CdSnSbBi (Pmm2)

The starting structure is that of InBi (P4/nmm), with In replaced by equal parts of Cd and Sn and half of the Bi replaced by Sb in one ordered arrangement.

rev-vdW-DF2: plane-wave DFT (VASP), gave the structure

Computing times, on virtual CPUs of a shared Intel Xeon server
Method | k-points | One run
rev-vdW-DF2 (VASP) | 8×7×8 | not given
r2SCAN (GPAW) | 8×7×8 | 2.3 min on 8 CPUs
One run is the wall time to compute the 4-atom cell from scratch, at fixed geometry with those k-points, plus any analysis of its bands, orbitals and charges, which differs between methods.

The Fermi velocity is from interpolated bands, which at times puts it 10 to 20% too low. The density of states is a broadened average over interpolated bands, and can be 20% or more from the value at the Fermi level itself. The k-mesh alone can make changes of about 3% in the density of states, so its trend here is hardly resolved.

The crystal is orthorhombic (Pmm2). Its primitive cell in POSCAR format:
CdSnSbBi
1.0
0 0 4.4618
5.5606 0 0
0 4.6124 0
Cd Sn Sb Bi
1 1 1 1
Direct
0 0 0.9141
0.5 0.5 0.068
0 0.5 0.6304
0.5 0 0.3876

At 0 K, rev-vdW-DF2 finds it unstable, with imaginary vibration at the zone centre (down to 26i cm⁻¹). In rev-vdW-DF2 it is unstable against its elements.

Property | rev-vdW-DF2
Formation energy (eV/atom) | 0.048
Volume per atom (Å³) | 28.61
Density of states at E_F (states/eV per atom) | 0.46
Highest phonon at Γ (cm⁻¹) | 114
Mean Fermi velocity (10⁵ m/s) | 6.9

It has no band gap in rev-vdW-DF2.